Relaxed structures: Fe3Ir8

The outermost plane of Ir on both faces of a (100) film of Fe3Ir8 was replaced by Co, Rh or Pt. The film has 22 atoms in its cell. They relaxed, at the in-plane lattice that an earlier step gave it.

A (100) film of Fe3Ir8, about 8 Å thick ({510} on the underlying cubic axes), spin-polarized, relaxed in PBEsol:
22
Lattice="3.7548 0 0 0 9.6067 0 0 0 20.7372" pbc="T T F"
Ir 0 8.12 6.667
Ir 1.877 6.32 6.98
Ir 0 4.494 7.343
Fe 1.877 2.672 7.668
Ir 0 0.738 7.933
Fe 1.877 8.536 8.303
Ir 0 6.662 8.766
Fe 1.877 4.792 9.046
Ir 0 2.968 9.417
Ir 1.877 1.125 9.742
Ir 0 8.896 10.16
Ir 1.877 7.021 10.577
Ir 0 5.186 10.996
Ir 1.877 3.343 11.32
Fe 0 1.519 11.691
Ir 1.877 9.256 11.971
Fe 0 7.381 12.435
Ir 1.877 5.572 12.804
Fe 0 3.638 13.069
Ir 1.877 1.817 13.394
Ir 0 9.597 13.757
Ir 1.877 7.797 14.07

A (100) film of Fe3Ir8, about 8 Å thick ({510} on the underlying cubic axes), spin-polarized, relaxed in r2SCAN (doubtful):
22
Lattice="3.7548 0 0 0 9.6067 0 0 0 20.7372" pbc="T T F"
Ir 0 8.1 6.601
Ir 1.877 6.302 6.916
Ir 0 4.481 7.271
Fe 1.877 2.597 7.503
Ir 0 0.746 7.875
Fe 1.877 8.533 8.269
Ir 0 6.656 8.743
Fe 1.877 4.797 9.042
Ir 0 2.969 9.417
Ir 1.877 1.123 9.704
Ir 0 8.899 10.165
Ir 1.877 7.018 10.573
Ir 0 5.188 11.033
Ir 1.877 3.342 11.32
Fe 0 1.514 11.695
Ir 1.877 9.261 11.994
Fe 0 7.384 12.468
Ir 1.877 5.565 12.862
Fe 0 3.714 13.234
Ir 1.877 1.83 13.466
Ir 0 0.009 13.821
Ir 1.877 7.817 14.136

A (100) film of Fe3Ir8, about 8 Å thick ({510} on the underlying cubic axes), with Co for the outermost Ir, spin-polarized, relaxed in PBEsol:
22
Lattice="3.7548 0 0 0 9.6067 0 0 0 20.405" pbc="T T F"
Co 0 8.121 6.619
Ir 1.877 6.353 6.82
Ir 0 4.493 7.194
Fe 1.877 2.693 7.522
Ir 0 0.723 7.79
Fe 1.877 8.531 8.129
Ir 0 6.675 8.582
Fe 1.877 4.805 8.88
Ir 0 2.963 9.256
Ir 1.877 1.126 9.571
Ir 0 8.894 9.997
Ir 1.877 7.023 10.408
Ir 0 5.185 10.834
Ir 1.877 3.348 11.149
Fe 0 1.505 11.525
Ir 1.877 9.242 11.823
Fe 0 7.387 12.276
Ir 1.877 5.588 12.615
Fe 0 3.618 12.883
Ir 1.877 1.817 13.211
Ir 0 9.564 13.585
Co 1.877 7.796 13.786

A (100) film of Fe3Ir8, about 8 Å thick ({510} on the underlying cubic axes), with Co for the outermost Ir, spin-polarized, relaxed in r2SCAN (doubtful):
22
Lattice="3.7548 0 0 0 9.6067 0 0 0 20.405" pbc="T T F"
Co 0 8.112 6.5
Ir 1.877 6.349 6.741
Ir 0 4.474 7.106
Fe 1.877 2.596 7.364
Ir 0 0.749 7.759
Fe 1.877 8.544 8.074
Ir 0 6.662 8.548
Fe 1.877 4.82 8.864
Ir 0 2.976 9.259
Ir 1.877 1.12 9.56
Ir 0 8.888 10
Ir 1.877 7.029 10.405
Ir 0 5.19 10.845
Ir 1.877 3.335 11.146
Fe 0 1.49 11.541
Ir 1.877 9.255 11.857
Fe 0 7.374 12.331
Ir 1.877 5.561 12.646
Fe 0 3.715 13.041
Ir 1.877 1.837 13.299
Ir 0 9.568 13.664
Co 1.877 7.805 13.905

A (100) film of Fe3Ir8, about 8 Å thick ({510} on the underlying cubic axes), with Rh for the outermost Ir, spin-polarized, relaxed in PBEsol:
22
Lattice="3.7548 0 0 0 9.6067 0 0 0 20.405" pbc="T T F"
Rh 0 8.123 6.459
Ir 1.877 6.302 6.822
Ir 0 4.496 7.188
Fe 1.877 2.673 7.516
Ir 0 0.741 7.789
Fe 1.877 8.526 8.151
Ir 0 6.682 8.579
Fe 1.877 4.795 8.88
Ir 0 2.961 9.254
Ir 1.877 1.122 9.59
Ir 0 8.892 9.997
Ir 1.877 7.025 10.408
Ir 0 5.189 10.815
Ir 1.877 3.349 11.151
Fe 0 1.516 11.525
Ir 1.877 9.235 11.826
Fe 0 7.391 12.254
Ir 1.877 5.57 12.616
Fe 0 3.637 12.889
Ir 1.877 1.814 13.217
Ir 0 0.009 13.583
Rh 1.877 7.795 13.946

A (100) film of Fe3Ir8, about 8 Å thick ({510} on the underlying cubic axes), with Rh for the outermost Ir, spin-polarized, relaxed in r2SCAN (doubtful):
22
Lattice="3.7548 0 0 0 9.6067 0 0 0 20.405" pbc="T T F"
Rh 0 8.105 6.381
Ir 1.877 6.28 6.755
Ir 0 4.48 7.114
Fe 1.877 2.589 7.338
Ir 0 0.751 7.745
Fe 1.877 8.532 8.082
Ir 0 6.673 8.558
Fe 1.877 4.803 8.874
Ir 0 2.964 9.256
Ir 1.877 1.119 9.562
Ir 0 8.89 10
Ir 1.877 7.027 10.405
Ir 0 5.192 10.843
Ir 1.877 3.347 11.149
Fe 0 1.508 11.531
Ir 1.877 9.244 11.847
Fe 0 7.385 12.323
Ir 1.877 5.56 12.66
Fe 0 3.722 13.067
Ir 1.877 1.83 13.291
Ir 0 0.031 13.65
Rh 1.877 7.812 14.024

A (100) film of Fe3Ir8, about 8 Å thick ({510} on the underlying cubic axes), with Pt for the outermost Ir, spin-polarized, relaxed in PBEsol:
22
Lattice="3.7548 0 0 0 9.6067 0 0 0 20.405" pbc="T T F"
Pt 0 8.137 6.424
Ir 1.877 6.273 6.804
Ir 0 4.481 7.196
Fe 1.877 2.667 7.521
Ir 0 0.772 7.787
Fe 1.877 8.527 8.159
Ir 0 6.655 8.586
Fe 1.877 4.784 8.878
Ir 0 2.956 9.256
Ir 1.877 1.115 9.597
Ir 0 8.882 9.986
Ir 1.877 7.035 10.419
Ir 0 5.196 10.808
Ir 1.877 3.354 11.149
Fe 0 1.526 11.527
Ir 1.877 9.263 11.819
Fe 0 7.39 12.246
Ir 1.877 5.539 12.618
Fe 0 3.644 12.884
Ir 1.877 1.829 13.209
Ir 0 0.038 13.601
Pt 1.877 7.78 13.981

A (100) film of Fe3Ir8, about 8 Å thick ({510} on the underlying cubic axes), with Pt for the outermost Ir, spin-polarized, relaxed in r2SCAN (doubtful):
22
Lattice="3.7548 0 0 0 9.6067 0 0 0 20.405" pbc="T T F"
Pt 0 8.12 6.337
Ir 1.877 6.258 6.736
Ir 0 4.474 7.121
Fe 1.877 2.587 7.334
Ir 0 0.772 7.75
Fe 1.877 8.542 8.083
Ir 0 6.653 8.567
Fe 1.877 4.798 8.877
Ir 0 2.958 9.254
Ir 1.877 1.105 9.575
Ir 0 8.886 9.997
Ir 1.877 7.032 10.408
Ir 0 5.206 10.83
Ir 1.877 3.352 11.151
Fe 0 1.513 11.528
Ir 1.877 9.264 11.838
Fe 0 7.375 12.322
Ir 1.877 5.539 12.655
Fe 0 3.724 13.071
Ir 1.877 1.837 13.284
Ir 0 0.053 13.669
Pt 1.877 7.798 14.068
